Relaxed structures: KAg2SbSe4

Biaxial strain was applied to KAg2SbSe4 in the (100) plane. Positive strain is tensile. Indices refer to the conventional cell of the ordered crystal (I-42m). The atoms and the rest of the lattice relaxed, so that the only stress is the imposed one.

KAg2SbSe4 (I-42m), relaxed in r2SCAN-L (VASP):
{"group": "I-42m", "cell": {"a": 7.229, "c": 8.871}, "sites": [["Ag", "4d", 0, 0.5, 0.25], ["K", "2a", 0, 0, 0], ["Sb", "2b", 0, 0, 0.5], ["Se", "8i", 0.2019, 0.2019, 0.3392]]}

KAg2SbSe4 (I-42m), relaxed in HISS (our DFT code):
{"group": "I-42m", "cell": {"a": 7.12, "c": 9.262}, "sites": [["Ag", "4d", 0, 0.5, 0.25], ["K", "2a", 0, 0, 0], ["Sb", "2b", 0, 0, 0.5], ["Se", "8i", 0.2006, 0.2006, 0.3469]]}

KAg2SbSe4 (I-42m), -1% biaxial strain in the (100) plane, relaxed in r2SCAN (our DFT code):
{"group": "I222", "cell": {"a": 7.091, "b": 7.449, "c": 8.923}, "sites": [["Ag", "4j", 0, 0.5, 0.1731], ["K", "2a", 0, 0, 0], ["Sb", "2c", 0, 0, 0.5], ["Se", "8k", 0.2027, 0.1953, 0.6621]]}

KAg2SbSe4 (I-42m), -1% biaxial strain in the (100) plane, relaxed in PBEsol (our DFT code):
{"group": "I222", "cell": {"a": 6.942, "b": 7.108, "c": 9.058}, "sites": [["Ag", "4j", 0, 0.5, 0.2459], ["K", "2a", 0, 0, 0], ["Sb", "2c", 0, 0, 0.5], ["Se", "8k", 0.2062, 0.2057, 0.6611]]}

KAg2SbSe4 (I-42m), -1% biaxial strain in the (100) plane, relaxed in r2SCAN-L (VASP):
{"group": "I222", "cell": {"a": 7.156, "b": 7.492, "c": 8.781}, "sites": [["Ag", "4j", 0, 0.5, 0.1753], ["K", "2a", 0, 0, 0], ["Sb", "2c", 0, 0, 0.5], ["Se", "8k", 0.2022, 0.1952, 0.6641]]}

KAg2SbSe4 (I-42m), -1% biaxial strain in the (100) plane, relaxed in HISS (our DFT code):
{"group": "I222", "cell": {"a": 7.049, "b": 7.21, "c": 9.171}, "sites": [["Ag", "4j", 0, 0.5, 0.2454], ["K", "2a", 0, 0, 0], ["Sb", "2c", 0, 0, 0.5], ["Se", "8k", 0.2012, 0.1999, 0.6541]]}

KAg2SbSe4 (I-42m), -1% biaxial strain in the (100) plane, relaxed in HSE06 (VASP):
{"group": "I222", "cell": {"a": 7.042, "b": 7.211, "c": 9.293}, "sites": [["Ag", "4j", 0, 0.5, 0.2418], ["K", "2a", 0, 0, 0], ["Sb", "2c", 0, 0, 0.5], ["Se", "8k", 0.2019, 0.201, 0.6544]]}

KAg2SbSe4 (I-42m), -0.5% biaxial strain in the (100) plane, relaxed in r2SCAN (our DFT code):
{"group": "I222", "cell": {"a": 7.127, "b": 7.211, "c": 8.968}, "sites": [["Ag", "4j", 0, 0.5, 0.2461], ["K", "2a", 0, 0, 0], ["Sb", "2c", 0, 0, 0.5], ["Se", "8k", 0.2026, 0.2022, 0.6593]]}

KAg2SbSe4 (I-42m), -0.5% biaxial strain in the (100) plane, relaxed in PBEsol (our DFT code):
{"group": "I222", "cell": {"a": 6.977, "b": 7.057, "c": 9.104}, "sites": [["Ag", "4j", 0, 0.5, 0.249], ["K", "2a", 0, 0, 0], ["Sb", "2c", 0, 0, 0.5], ["Se", "8k", 0.2062, 0.2059, 0.6606]]}

KAg2SbSe4 (I-42m), -0.5% biaxial strain in the (100) plane, relaxed in r2SCAN-L (VASP):
{"group": "I222", "cell": {"a": 7.192, "b": 7.43, "c": 8.825}, "sites": [["Ag", "4j", 0, 0.5, 0.1747], ["K", "2a", 0, 0, 0], ["Sb", "2c", 0, 0, 0.5], ["Se", "8k", 0.2019, 0.196, 0.6635]]}

KAg2SbSe4 (I-42m), -0.5% biaxial strain in the (100) plane, relaxed in HISS (our DFT code):
{"group": "I222", "cell": {"a": 7.084, "b": 7.164, "c": 9.217}, "sites": [["Ag", "4j", 0, 0.5, 0.2478], ["K", "2a", 0, 0, 0], ["Sb", "2c", 0, 0, 0.5], ["Se", "8k", 0.201, 0.2003, 0.6535]]}

KAg2SbSe4 (I-42m), -0.5% biaxial strain in the (100) plane, relaxed in HSE06 (VASP):
{"group": "I222", "cell": {"a": 7.078, "b": 7.159, "c": 9.34}, "sites": [["Ag", "4j", 0, 0.5, 0.2465], ["K", "2a", 0, 0, 0], ["Sb", "2c", 0, 0, 0.5], ["Se", "8k", 0.2019, 0.2013, 0.6539]]}

KAg2SbSe4 (I-42m), +0.5% biaxial strain in the (100) plane, relaxed in r2SCAN (our DFT code):
{"group": "I222", "cell": {"a": 7.12, "b": 7.198, "c": 9.058}, "sites": [["Ag", "4j", 0, 0.5, 0.243], ["K", "2a", 0, 0, 0], ["Sb", "2c", 0, 0, 0.5], ["Se", "8k", 0.2027, 0.2024, 0.3417]]}

KAg2SbSe4 (I-42m), +0.5% biaxial strain in the (100) plane, relaxed in r2SCAN-L (VASP):
{"group": "I222", "cell": {"a": 7.182, "b": 7.265, "c": 8.914}, "sites": [["Ag", "4j", 0, 0.5, 0.2405], ["K", "2a", 0, 0, 0], ["Sb", "2c", 0, 0, 0.5], ["Se", "8k", 0.2021, 0.2017, 0.3396]]}

KAg2SbSe4 (I-42m), +1% biaxial strain in the (100) plane, relaxed in r2SCAN (our DFT code):
{"group": "I222", "cell": {"a": 7.09, "b": 7.234, "c": 9.103}, "sites": [["Ag", "4j", 0, 0.5, 0.1736], ["K", "2a", 0, 0, 0], ["Sb", "2c", 0, 0, 0.5], ["Se", "8k", 0.2015, 0.2006, 0.3402]]}

KAg2SbSe4 (I-42m), +1% biaxial strain in the (100) plane, relaxed in PBEsol (our DFT code):
{"group": "I222", "cell": {"a": 6.923, "b": 7.082, "c": 9.241}, "sites": [["Ag", "4j", 0, 0.5, 0.2463], ["K", "2a", 0, 0, 0], ["Sb", "2c", 0, 0, 0.5], ["Se", "8k", 0.2062, 0.2058, 0.3407]]}

KAg2SbSe4 (I-42m), +1% biaxial strain in the (100) plane, relaxed in r2SCAN-L (VASP):
{"group": "I222", "cell": {"a": 7.145, "b": 7.301, "c": 8.958}, "sites": [["Ag", "4j", 0, 0.5, 0.1745], ["K", "2a", 0, 0, 0], ["Sb", "2c", 0, 0, 0.5], ["Se", "8k", 0.2013, 0.1999, 0.3382]]}

KAg2SbSe4 (I-42m), +1% biaxial strain in the (100) plane, relaxed in HISS (our DFT code):
{"group": "I222", "cell": {"a": 7.039, "b": 7.191, "c": 9.356}, "sites": [["Ag", "4j", 0, 0.5, 0.2461], ["K", "2a", 0, 0, 0], ["Sb", "2c", 0, 0, 0.5], ["Se", "8k", 0.2012, 0.2, 0.3478]]}

KAg2SbSe4 (I-42m), +1% biaxial strain in the (100) plane, relaxed in HSE06 (VASP):
{"group": "I222", "cell": {"a": 7.031, "b": 7.185, "c": 9.481}, "sites": [["Ag", "4j", 0, 0.5, 0.2449], ["K", "2a", 0, 0, 0], ["Sb", "2c", 0, 0, 0.5], ["Se", "8k", 0.202, 0.2011, 0.3475]]}

KAg2SbSe4 (I-42m), +1% biaxial strain in the (100) plane, other dimensions held, relaxed in r2SCAN (our DFT code):
{"group": "I222", "cell": {"a": 7.162, "b": 7.234, "c": 9.103}, "sites": [["Ag", "4j", 0, 0.5, 0.2401], ["K", "2a", 0, 0, 0], ["Sb", "2c", 0, 0, 0.5], ["Se", "8k", 0.2018, 0.2013, 0.3416]]}

KAg2SbSe4 (I-42m), +1% biaxial strain in the (100) plane, other dimensions held, relaxed in r2SCAN-L (VASP):
{"group": "I222", "cell": {"a": 7.229, "b": 7.301, "c": 8.958}, "sites": [["Ag", "4j", 0, 0.5, 0.1741], ["K", "2a", 0, 0, 0], ["Sb", "2c", 0, 0, 0.5], ["Se", "8k", 0.2014, 0.1983, 0.3383]]}
